Crystal record: V2Co3Pd (C2)

This crystal was derived from VNi2 (Immm) by replacing 75% of the Ni by Co in an ordered pattern, then replacing Ni by Pd.

VASP relaxed the cell in PBEsol, with PBE PAW potentials (V_sv, Co, Pd), a 500 eV cutoff, Gaussian smearing of 0.1 eV. A copy was also relaxed with the machine-learned potential PET-OMat-S and SOGGA11 (VASP).

Computing times, on virtual CPUs of a shared AMD EPYC server
Method | k-points | One run
PBEsol (VASP) | 10×9×10 | 3.1 min on 8 CPUs
SOGGA11 (VASP) | 10×9×10 | 3.3 min on 8 CPUs
PET-OMat-S | n/a | under 1 s on 1 CPU
One run is the wall time to compute the 6-atom cell from scratch, at fixed geometry with those k-points, plus any analysis of its bands, orbitals and charges, which differs between methods.

SOGGA11 is a GGA of the Minnesota family, which keeps the gradient expansion to second order and was otherwise fitted to molecules. The density of states is a broadened average over interpolated bands, and can be 20% or more from the value at the Fermi level itself. Bulk V2Co3Pd was computed with parallel spins. At its relaxed geometry under PBEsol, one antiparallel start ends about 15 meV per magnetic atom higher, and no other order was tried.

The crystal is monoclinic (C2). Its primitive cell in POSCAR format:
V2Co3Pd
1.0
2.5588 3.5396 0
2.5425 -3.5272 0
-1.2794 -1.7698 -3.8807
V Co Pd
2 3 1
Direct
0.0016 0 0.0033
0.5094 0.5 0.0188
0.1598 0.5 0.3196
0.6673 0 0.3345
0.8306 0.5 0.6612
0.3313 0 0.6626

Property | PBEsol | PET-OMat-S | SOGGA11
Formation energy (eV/atom) | −0.090 | −0.065 | −0.117
Spin moment per atom (μB) | 0.26 | n/a | 0.31
Volume per atom (Å³) | 11.66 | 12.22 | 12.68
Bulk modulus (GPa) | n/a | 179 | n/a
Density of states at E_F (states/eV per atom) | 1.34 | n/a | 1.52

It has no band gap in PBEsol, and the states at the Fermi level are mainly Co d and V d.

At 0 K, PET-OMat-S finds no imaginary vibration in a supercell of 48 atoms.